Relaxed structures: Hg3CdS2Te2

Hydrostatic pressure was applied to Hg3CdS2Te2. The atoms and the lattice relaxed at each pressure.

Hg3CdS2Te2 (P4/mmm), unstable to distortion according to a learned potential, relaxed in LDA (SIESTA):
{"group": "P4/mmm", "cell": {"a": 4.055, "c": 11.46}, "sites": [["Cd", "1a", 0, 0, 0], ["Hg", "1b", 0, 0, 0.5], ["Hg", "2h", 0.5, 0.5, 0.2486], ["S", "2g", 0, 0, 0.2403], ["Te", "1c", 0.5, 0.5, 0], ["Te", "1d", 0.5, 0.5, 0.5]]}

Hg3CdS2Te2 (P4/mmm), at 1.5 GPa, relaxed in PBE (VASP):
{"group": "P4/mmm", "cell": {"a": 4.134, "c": 11.681}, "sites": [["Cd", "1a", 0, 0, 0], ["Hg", "1b", 0, 0, 0.5], ["Hg", "2h", 0.5, 0.5, 0.2482], ["S", "2g", 0, 0, 0.2356], ["Te", "1c", 0.5, 0.5, 0], ["Te", "1d", 0.5, 0.5, 0.5]]}

Hg3CdS2Te2 (P4/mmm), at 1.5 GPa, relaxed in LDA (SIESTA):
{"group": "P4/mmm", "cell": {"a": 4.029, "c": 11.384}, "sites": [["Cd", "1a", 0, 0, 0], ["Hg", "1b", 0, 0, 0.5], ["Hg", "2h", 0.5, 0.5, 0.2488], ["S", "2g", 0, 0, 0.241], ["Te", "1c", 0.5, 0.5, 0], ["Te", "1d", 0.5, 0.5, 0.5]]}

Hg3CdS2Te2 (P4/mmm), at 3 GPa, relaxed in PBE (VASP):
{"group": "P4/mmm", "cell": {"a": 4.101, "c": 11.587}, "sites": [["Cd", "1a", 0, 0, 0], ["Hg", "1b", 0, 0, 0.5], ["Hg", "2h", 0.5, 0.5, 0.2486], ["S", "2g", 0, 0, 0.237], ["Te", "1c", 0.5, 0.5, 0], ["Te", "1d", 0.5, 0.5, 0.5]]}

Hg3CdS2Te2 (P4/mmm), at 3 GPa, relaxed in LDA (SIESTA):
{"group": "P4/mmm", "cell": {"a": 4.005, "c": 11.322}, "sites": [["Cd", "1a", 0, 0, 0], ["Hg", "1b", 0, 0, 0.5], ["Hg", "2h", 0.5, 0.5, 0.2489], ["S", "2g", 0, 0, 0.2415], ["Te", "1c", 0.5, 0.5, 0], ["Te", "1d", 0.5, 0.5, 0.5]]}

Hg3CdS2Te2 (P4/mmm), at 6 GPa, relaxed in PBE (VASP):
{"group": "P4/mmm", "cell": {"a": 4.046, "c": 11.432}, "sites": [["Cd", "1a", 0, 0, 0], ["Hg", "1b", 0, 0, 0.5], ["Hg", "2h", 0.5, 0.5, 0.249], ["S", "2g", 0, 0, 0.2389], ["Te", "1c", 0.5, 0.5, 0], ["Te", "1d", 0.5, 0.5, 0.5]]}

Hg3CdS2Te2 (P4/mmm), at 6 GPa, relaxed in LDA (SIESTA):
{"group": "P4/mmm", "cell": {"a": 3.964, "c": 11.204}, "sites": [["Cd", "1a", 0, 0, 0], ["Hg", "1b", 0, 0, 0.5], ["Hg", "2h", 0.5, 0.5, 0.2491], ["S", "2g", 0, 0, 0.2423], ["Te", "1c", 0.5, 0.5, 0], ["Te", "1d", 0.5, 0.5, 0.5]]}
